Relaxed structures: NaIn2BiI6

The amount of Br in NaIn2BiI6 was varied, by putting it in place of one I atom (site 1 of 2) in cells of 40 and 10 atoms. In each cell the atoms and the lattice relaxed.

NaIn2BiI6 (R3), relaxed in LDA (GPAW):
{"group": "R3", "cell": {"a": 8.263, "c": 19.981}, "sites": [["Bi", "3a", 0, 0, 0.4941], ["I", "9b", 0.0573, 0.692, 0.0658], ["I", "9b", 0.0646, 0.3365, 0.5769], ["In", "3a", 0, 0, 0.2828], ["In", "3a", 0, 0, 0.7989], ["Na", "3a", 0, 0, 0.0075]]}

NaIn2BiI6 (R3), relaxed in HISS (our DFT code):
{"group": "R3", "cell": {"a": 8.479, "c": 21.288}, "sites": [["Bi", "3a", 0, 0, 0.5065], ["I", "9b", 0.0269, 0.622, 0.2619], ["I", "9b", 0.0693, 0.3351, 0.0944], ["In", "3a", 0, 0, 0.2036], ["In", "3a", 0, 0, 0.7105], ["Na", "3a", 0, 0, 0.9988]]}

Br substituting for I (site 1 of 2) in NaIn2BiI6 (R3), 4.17% Br, relaxed in HSE06 (our DFT code):
40
Lattice="0.003 9.6899 7.1142 -8.5406 -4.9 7.1868 8.532 -4.8917 7.1823" pbc="T T T"
Bi -4.266 -2.427 3.741
Bi 4.284 -2.419 3.711
Bi -0.007 4.857 3.751
In 0.003 -0.043 4.333
I 1.87 -2.797 5.618
I -3.316 -0.137 5.572
I 1.466 2.888 5.632
Na 4.227 2.371 7.178
Na -0.044 -4.708 7.299
In 4.296 -2.529 8.053
In -4.081 -2.401 8.107
In -0.034 4.793 8.104
I -1.743 1.768 9.134
I -1.785 7.748 9.087
I 2.539 -5.435 9.184
I -5.918 -5.317 9.247
I 7.665 -2.456 9.231
I -6.01 0.415 9.243
I 2.523 0.372 9.178
I 3.399 4.831 9.155
Br -0.751 -2.51 9.291
Bi -0.024 -0.139 10.831
In -0.009 -4.898 11.498
In -4.24 2.321 11.549
In 4.193 2.386 11.538
I -2.455 -0.535 12.705
I 0.776 2.181 12.678
I 5.84 5.314 12.66
I -2.698 5.358 12.702
I -3.304 -5.116 12.831
I 1.515 -2.002 12.766
I 6.096 -0.348 12.829
I 1.923 -7.572 12.931
I -7.555 2.159 12.865
Na 0.039 -9.732 14.337
Na 4.226 -2.458 14.358
In -0.052 -0.072 15.165
I -1.776 2.861 16.261
I 3.335 -0.107 16.443
I -1.725 -2.974 16.463

Br substituting for I (site 1 of 2) in NaIn2BiI6 (R3), 4.17% Br, relaxed in PBEsol (our DFT code):
40
Lattice="0.0191 9.4901 6.9096 -8.4145 -4.7982 6.9595 8.4061 -4.771 6.968" pbc="T T T"
Bi -4.192 -2.369 3.644
Bi 4.222 -2.361 3.604
Bi 0.007 4.765 3.644
In 0.017 -0.045 4.112
I 1.817 -2.625 5.512
I -3.128 -0.153 5.479
I 1.384 2.749 5.521
Na 4.168 2.326 6.926
Na -0.041 -4.619 7.035
In 4.238 -2.471 7.849
In -3.968 -2.355 7.931
In -0.017 4.695 7.914
I -1.706 1.802 8.816
I -1.721 7.565 8.756
I 2.517 -5.259 8.866
I -5.801 -5.147 8.891
I 7.506 -2.381 8.898
I 2.511 0.336 8.851
I -5.884 0.374 8.903
I 3.307 4.726 8.85
Br -0.803 -2.466 8.986
Bi -0.028 -0.12 10.506
In -0.005 -4.822 11.098
In -4.182 2.28 11.136
In 4.117 2.326 11.146
I 0.854 2.163 12.349
I 5.697 5.123 12.348
I 1.427 -2.039 12.429
I -2.44 -0.411 12.39
I -2.714 5.154 12.391
I -3.141 -5.019 12.498
I 5.999 -0.223 12.518
I -7.327 2.098 12.541
I 1.898 -7.268 12.639
Na 0.043 -9.495 13.84
Na 4.162 -2.377 13.878
In -0.029 -0.063 14.742
I -1.706 2.762 15.72
I -1.696 -2.833 15.93
I 3.231 -0.08 15.916

Br substituting for I (site 1 of 2) in NaIn2BiI6 (R3), 4.17% Br, relaxed in r2SCAN (our DFT code):
40
Lattice="0.0071 9.6509 7.0071 -8.5281 -4.8796 7.0728 8.5336 -4.8748 7.0828" pbc="T T T"
Bi -4.263 -2.41 3.671
Bi 4.284 -2.404 3.652
Bi -0.002 4.838 3.696
In 0 -0.046 4.279
I -3.31 -0.098 5.48
I 1.866 -2.791 5.563
I 1.475 2.854 5.571
Na 4.225 2.355 7.081
Na -0.033 -4.711 7.171
In 4.301 -2.536 7.971
In -4.029 -2.386 8.019
In -0.036 4.772 8.036
I -1.777 7.736 8.892
I 2.52 -5.424 9.005
I 2.543 0.37 9.015
I -1.752 1.752 8.956
I 3.403 4.797 8.991
I -5.918 -5.27 9.081
Br -0.726 -2.526 9.117
I 7.667 -2.463 9.075
I -5.985 0.419 9.073
Bi -0.016 -0.143 10.657
In 0 -4.884 11.333
In -4.223 2.305 11.398
In 4.197 2.385 11.399
I -2.46 -0.555 12.523
I 0.776 2.2 12.497
I -2.661 5.339 12.513
I 5.876 5.279 12.472
I 1.53 -2.016 12.592
I -3.277 -5.082 12.663
I 6.092 -0.346 12.68
I -7.52 2.165 12.694
I 1.935 -7.533 12.778
Na 0.057 -9.693 14.127
Na 4.223 -2.447 14.151
In -0.05 -0.068 14.968
I -1.768 2.866 15.963
I -1.732 -2.954 16.2
I 3.333 -0.133 16.188

Br substituting for I (site 1 of 2) in NaIn2BiI6 (R3), 4.17% Br, relaxed in HISS (our DFT code):
40
Lattice="0.0064 9.6393 7.0403 -8.5225 -4.8755 7.1097 8.517 -4.8652 7.1104" pbc="T T T"
Bi -4.26 -2.414 3.7
Bi 4.28 -2.403 3.667
Bi -0.001 4.833 3.713
In 0.001 -0.05 4.29
I -3.307 -0.133 5.514
I 1.879 -2.785 5.567
I 1.461 2.869 5.581
Na 4.222 2.359 7.092
Na -0.042 -4.684 7.205
In 4.29 -2.528 8.001
In -4.052 -2.388 8.06
In -0.028 4.765 8.061
I -1.744 1.744 9.014
I 3.405 4.806 9.044
I -1.791 7.713 8.97
I 2.52 -5.418 9.079
I -5.906 -5.286 9.14
I 7.655 -2.444 9.132
I -6.002 0.413 9.13
I 2.514 0.371 9.066
Br -0.737 -2.507 9.188
Bi -0.022 -0.135 10.71
In -0.006 -4.872 11.386
In -4.228 2.304 11.428
In 4.186 2.374 11.424
I 0.767 2.18 12.542
I 5.837 5.283 12.526
I 1.511 -1.988 12.639
I -2.44 -0.537 12.574
I -2.689 5.329 12.569
I -3.291 -5.096 12.71
I 6.101 -0.334 12.718
I -7.525 2.142 12.744
I 1.937 -7.523 12.822
Na 0.042 -9.679 14.177
Na 4.217 -2.437 14.193
In -0.052 -0.065 15.036
I -1.779 2.86 16.071
I -1.724 -2.959 16.288
I 3.328 -0.11 16.268

Br substituting for I (site 1 of 2) in NaIn2BiI6 (R3), 16.7% Br, relaxed in HSE06 (our DFT code):
10
Lattice="-4.3084 -7.0946 0.1425 4.2839 -7.0812 0.1159 -4.3141 2.2313 7.105" pbc="T T T"
Na -0.081 -13.98 0.4
In 0.121 -4.753 0.986
I -1.881 -1.967 1.942
I -1.772 -7.622 2.18
Br -0.882 -11.917 2.379
Bi -4.326 -2.466 3.738
In -4.373 -7.211 4.471
I -2.694 -4.351 5.559
I -3.403 -0.22 5.598
I -2.398 -9.894 5.837

Br substituting for I (site 1 of 2) in NaIn2BiI6 (R3), 16.7% Br, relaxed in PBEsol (our DFT code):
10
Lattice="-4.2711 -6.8662 0.0995 4.2079 -6.8289 0.0925 -4.2353 2.1742 6.972" pbc="T T T"
Na -0.138 -13.484 0.321
In 0.156 -4.611 0.953
I -1.84 -1.947 1.835
I -1.76 -7.27 2.07
Br -1.001 -11.512 2.297
Bi -4.262 -2.362 3.66
In -4.345 -7.023 4.272
I -2.701 -4.307 5.452
I -3.248 -0.165 5.519
I -2.371 -9.442 5.763

Br substituting for I (site 1 of 2) in NaIn2BiI6 (R3), 16.7% Br, relaxed in r2SCAN (our DFT code):
10
Lattice="-4.3002 -7.0328 0.1281 4.294 -7.0304 0.1163 -4.306 2.2245 7.0145" pbc="T T T"
Na -0.071 -13.879 0.384
In 0.144 -4.715 1.001
I -1.874 -1.938 1.868
I -1.784 -7.549 2.122
Br -0.87 -11.848 2.336
Bi -4.32 -2.432 3.677
In -4.362 -7.149 4.418
I -2.657 -4.32 5.484
I -3.389 -0.17 5.525
I -2.374 -9.816 5.792

Br substituting for I (site 1 of 2) in NaIn2BiI6 (R3), 16.7% Br, relaxed in LDA (GPAW):
10
Lattice="-4.2028 -6.6396 0.0658 4.1711 -6.6216 0.09 -4.162 2.1314 6.8316" pbc="T T T"
Na -0.136 -13.03 0.28
In 0.21 -4.468 0.94
I -1.801 -1.886 1.743
I -1.742 -7.019 1.97
Br -0.993 -11.173 2.245
Bi -4.19 -2.252 3.57
In -4.262 -6.838 4.161
I -2.621 -4.193 5.326
I -3.166 -0.065 5.395
I -2.287 -9.108 5.687

Br substituting for I (site 1 of 2) in NaIn2BiI6 (R3), 16.7% Br, relaxed in HISS (our DFT code):
10
Lattice="-4.3038 -7.031 0.1351 4.2795 -7.0177 0.1142 -4.305 2.2149 7.0474" pbc="T T T"
Na -0.088 -13.848 0.382
In 0.13 -4.717 1.006
I -1.891 -1.947 1.9
I -1.779 -7.553 2.149
Br -0.886 -11.82 2.362
Bi -4.316 -2.435 3.703
In -4.369 -7.151 4.429
I -2.684 -4.315 5.503
I -3.393 -0.2 5.546
I -2.369 -9.802 5.803
